Relaxed structures: KNaMnH6

The Na and K atoms of KNaMnH6 were arranged in different patterns on the sites that they share. All patterns used one cell of 18 atoms with 4 of these sites, and the atoms and the lattice relaxed.

KNaMnH6 (I-4m2), spin-polarized, relaxed in PBEsol (GPAW):
{"group": "I-4m2", "cell": {"a": 5.433, "c": 7.682}, "sites": [["H", "4e", 0, 0, 0.2137], ["H", "8g", 0.2137, 0.2137, 0], ["K", "2d", 0, 0.5, 0.75], ["Mn", "2a", 0, 0, 0], ["Na", "2c", 0, 0.5, 0.25]]}

KNaMnH6 (I-4m2), spin-polarized, relaxed in LDA (VASP):
{"group": "I-4m2", "cell": {"a": 5.336, "c": 7.543}, "sites": [["H", "4e", 0, 0, 0.2166], ["H", "8g", 0.2165, 0.2165, 0], ["K", "2d", 0, 0.5, 0.75], ["Mn", "2a", 0, 0, 0], ["Na", "2c", 0, 0.5, 0.25]]}

KNaMnH6 (P42/mmc), spin-polarized, relaxed in LDA (VASP):
{"group": "P4_2/mmc", "cell": {"a": 5.354, "c": 7.514}, "sites": [["H", "4i", 0, 0.5, 0.2174], ["H", "8q", 0.2104, 0.2788, 0], ["K", "2f", 0.5, 0.5, 0.25], ["Mn", "2c", 0, 0.5, 0], ["Na", "2e", 0, 0, 0.25]]}

KNaMnH6 (P4/nmm), spin-polarized, relaxed in LDA (VASP):
{"group": "P4/nmm", "origin": 2, "cell": {"a": 5.291, "c": 7.562}, "sites": [["H", "2c", 0.25, 0.25, 0.0269], ["H", "2c", 0.25, 0.25, 0.458], ["H", "8j", 0.0354, 0.0354, 0.2051], ["K", "2b", 0.25, 0.75, 0.5], ["Mn", "2c", 0.25, 0.25, 0.2377], ["Na", "2a", 0.25, 0.75, 0]]}
